Relaxed structures: InAl3N2P2

Films of InAl3N2P2 with (11-20) faces were cut to different thicknesses. Each has the bulk's composition, and bare surfaces. Indices refer to the conventional cell of the ordered crystal (P3m1). The in-plane lattice was held at the bulk's, and all atoms relaxed.

InAl3N2P2 (P3m1), relaxed in PBEsol:
{"group": "P3m1", "cell": {"a": 3.503, "c": 12.054}, "sites": [["Al", "1a", 0, 0, 0.4753], ["Al", "1c", "2/3", "1/3", 0.2816], ["Al", "1c", "2/3", "1/3", 0.7554], ["In", "1a", 0, 0, 0.9744], ["N", "1a", 0, 0, 0.3177], ["N", "1a", 0, 0, 0.7937], ["P", "1c", "2/3", "1/3", 0.0848], ["P", "1c", "2/3", "1/3", 0.5588]]}

The (11-20) surface of InAl3N2P2 (P3m1), 3.5 Å film, relaxed in PBEsol:
16
Lattice="12.0538 0 0 0 6.0671 0 0 0 14.7514" pbc="T T F"
P 11.035 4.862 5.84
P 5.225 4.828 6.057
Al 9.003 4.814 6.998
Al 3.137 4.77 7.082
N 2.255 3.231 7.269
In 0.19 3.26 7.279
Al 6.324 0.265 7.393
N 8.132 0.26 7.394
Al 6.324 3.298 7.359
N 8.132 3.293 7.357
In 0.19 0.227 7.473
N 2.255 0.198 7.482
Al 3.137 1.736 7.669
Al 9.003 1.781 7.754
P 5.225 1.795 8.694
P 11.035 1.828 8.911

The (11-20) surface of InAl3N2P2 (P3m1), 3.5 Å film, relaxed in r2SCAN:
16
Lattice="12.0434 0 0 0 6.0913 0 0 0 14.7514" pbc="T T F"
P 11.016 4.837 5.846
P 5.225 4.827 6.084
Al 8.983 4.825 6.995
Al 3.127 4.815 7.081
In 0.19 0.247 7.401
N 2.261 0.242 7.398
Al 6.328 0.256 7.379
N 8.131 0.256 7.379
In 0.19 3.292 7.351
N 2.261 3.288 7.353
Al 6.328 3.302 7.372
N 8.131 3.301 7.372
Al 3.127 1.769 7.67
Al 8.983 1.779 7.756
P 5.225 1.782 8.667
P 11.016 1.791 8.905

The (11-20) surface of InAl3N2P2 (P3m1), 5.3 Å film, relaxed in PBEsol:
24
Lattice="12.0538 0 0 0 6.0671 0 0 0 16.5028" pbc="T T F"
P 11.086 5.317 5.937
P 5.313 5.203 6.115
In 0.269 3.216 6.436
Al 6.332 3.236 6.675
N 2.331 3.101 6.779
N 8.14 3.131 6.8
Al 3.137 4.738 6.906
Al 8.964 4.76 6.873
P 5.238 1.917 8.251
Al 2.781 1.969 8.251
Al 8.623 1.99 8.251
P 11.06 2.033 8.251
In 0.118 5.88 8.251
Al 6.271 5.878 8.251
N 2.418 6.005 8.251
N 8.247 5.999 8.251
Al 3.137 4.738 9.597
Al 8.964 4.76 9.63
N 2.331 3.101 9.724
N 8.14 3.131 9.703
Al 6.332 3.236 9.828
In 0.269 3.216 10.067
P 5.313 5.203 10.388
P 11.086 5.317 10.566

The (11-20) surface of InAl3N2P2 (P3m1), 5.3 Å film, relaxed in r2SCAN:
24
Lattice="12.0434 0 0 0 6.0913 0 0 0 16.5028" pbc="T T F"
P 11.063 5.316 5.934
P 5.307 5.202 6.126
In 0.269 3.218 6.417
Al 6.335 3.243 6.668
N 2.33 3.126 6.792
N 8.133 3.153 6.811
Al 3.127 4.763 6.901
Al 8.94 4.786 6.866
P 5.247 1.934 8.251
Al 2.795 1.989 8.251
Al 8.635 2.012 8.251
P 11.063 2.04 8.251
In 0.113 5.908 8.251
Al 6.263 5.923 8.251
N 2.422 6.024 8.251
N 8.237 6.016 8.251
Al 3.127 4.763 9.602
Al 8.94 4.786 9.637
N 2.33 3.126 9.711
N 8.133 3.153 9.692
Al 6.335 3.243 9.835
In 0.269 3.218 10.085
P 5.307 5.202 10.376
P 11.063 5.316 10.568

The (11-20) surface of InAl3N2P2 (P3m1), 7.0 Å film, relaxed in PBEsol:
32
Lattice="12.0538 0 0 0 6.0671 0 0 0 18.2543" pbc="T T F"
P 11.059 5.254 5.76
P 5.293 5.151 5.986
In 0.275 3.26 6.494
Al 6.327 3.298 6.813
N 2.308 3.168 7.007
Al 9.076 4.781 7.027
N 8.123 3.218 7.061
Al 3.236 4.75 7.079
In 0.197 5.955 7.944
Al 6.3 5.942 8.004
N 2.412 6.035 8.232
N 8.232 6.041 8.2
Al 2.799 1.943 8.307
P 5.265 1.925 8.327
Al 8.629 1.96 8.326
P 11.07 2.035 8.259
Al 2.799 4.977 9.947
P 5.265 4.958 9.927
Al 8.629 4.993 9.928
N 2.412 3.001 10.022
P 11.07 5.069 9.996
N 8.232 3.008 10.054
In 0.197 2.922 10.31
Al 6.3 2.908 10.251
N 2.308 0.135 11.247
N 8.123 0.184 11.193
Al 3.236 1.716 11.175
Al 9.076 1.747 11.227
Al 6.327 0.264 11.441
In 0.275 0.226 11.76
P 5.293 2.118 12.268
P 11.059 2.22 12.494

The (11-20) surface of InAl3N2P2 (P3m1), 7.0 Å film, relaxed in r2SCAN:
32
Lattice="12.0434 0 0 0 6.0913 0 0 0 18.2543" pbc="T T F"
P 11.033 5.262 5.765
P 5.287 5.159 6.012
In 0.273 3.261 6.463
Al 6.334 3.303 6.793
N 2.302 3.192 7.014
Al 9.036 4.811 7.01
N 8.12 3.235 7.058
Al 3.212 4.777 7.066
In 0.194 5.969 7.951
Al 6.291 5.974 8.019
P 11.072 2.033 8.235
N 2.418 6.06 8.23
N 8.222 6.064 8.202
P 5.273 1.94 8.302
Al 2.815 1.959 8.294
Al 8.642 1.976 8.311
Al 8.642 5.022 9.943
N 2.418 3.014 10.024
Al 2.815 5.005 9.96
P 5.273 4.985 9.952
P 11.072 5.079 10.019
N 8.222 3.018 10.052
Al 6.291 2.928 10.235
In 0.194 2.923 10.303
N 2.302 0.146 11.24
N 8.12 0.189 11.196
Al 3.212 1.731 11.188
Al 9.036 1.765 11.244
Al 6.334 0.258 11.461
In 0.273 0.215 11.791
P 5.287 2.113 12.242
P 11.033 2.217 12.489

The (11-20) surface of InAl3N2P2 (P3m1), 8.8 Å film, relaxed in PBEsol:
40
Lattice="12.0538 0 0 0 6.0671 0 0 0 20.0057" pbc="T T F"
P 11.071 5.318 5.788
P 5.296 5.205 6.023
In 0.341 3.295 6.345
Al 6.372 3.332 6.734
N 2.32 3.191 7.038
N 8.149 3.252 7.078
Al 9.123 4.799 7.127
Al 3.267 4.756 7.162
P 11.056 2.025 7.992
In 0.208 5.946 7.981
P 5.243 1.93 8.137
Al 6.301 5.951 8.06
N 8.229 6.05 8.346
Al 2.829 1.969 8.366
Al 8.66 1.984 8.364
N 2.422 6.034 8.375
In 0.175 2.892 10.003
Al 6.257 2.9 10.003
N 8.183 2.925 10.003
N 2.393 2.954 10.003
Al 2.806 4.976 10.003
P 5.308 5.013 10.003
Al 8.573 4.983 10.003
P 11.035 5.07 10.003
Al 2.829 1.969 11.639
Al 8.66 1.984 11.642
N 2.422 6.034 11.631
N 8.229 6.05 11.66
P 5.243 1.93 11.869
Al 6.301 5.951 11.946
P 11.056 2.025 12.013
In 0.208 5.946 12.025
Al 3.267 4.756 12.844
N 8.149 3.252 12.927
Al 9.123 4.799 12.878
N 2.32 3.191 12.967
Al 6.372 3.332 13.272
In 0.341 3.295 13.66
P 5.296 5.205 13.982
P 11.071 5.318 14.217

The (11-20) surface of InAl3N2P2 (P3m1), 8.8 Å film, relaxed in r2SCAN:
40
Lattice="12.0434 0 0 0 6.0913 0 0 0 20.0057" pbc="T T F"
P 11.04 5.312 5.773
P 5.288 5.204 6.04
In 0.331 3.293 6.332
Al 6.369 3.333 6.726
N 2.31 3.215 7.046
N 8.137 3.267 7.077
Al 3.237 4.785 7.142
Al 9.075 4.828 7.094
P 11.056 2.026 7.995
In 0.2 5.968 7.966
P 5.251 1.941 8.138
Al 6.292 5.985 8.064
N 8.221 6.072 8.338
Al 2.842 1.99 8.361
Al 8.666 2.005 8.358
N 2.426 6.059 8.368
In 0.186 2.903 10.003
Al 6.261 2.917 10.003
N 8.181 2.933 10.003
N 2.405 2.966 10.003
Al 2.826 5.014 10.003
P 5.321 5.028 10.003
Al 8.598 5.024 10.003
P 11.046 5.083 10.003
Al 2.842 1.99 11.645
Al 8.666 2.005 11.648
N 2.426 6.059 11.637
N 8.221 6.072 11.668
P 5.251 1.941 11.867
Al 6.292 5.985 11.941
P 11.056 2.026 12.01
In 0.2 5.968 12.04
N 8.137 3.267 12.929
Al 3.237 4.785 12.864
Al 9.075 4.828 12.912
N 2.31 3.215 12.96
Al 6.369 3.333 13.28
In 0.331 3.293 13.674
P 5.288 5.204 13.965
P 11.04 5.312 14.232
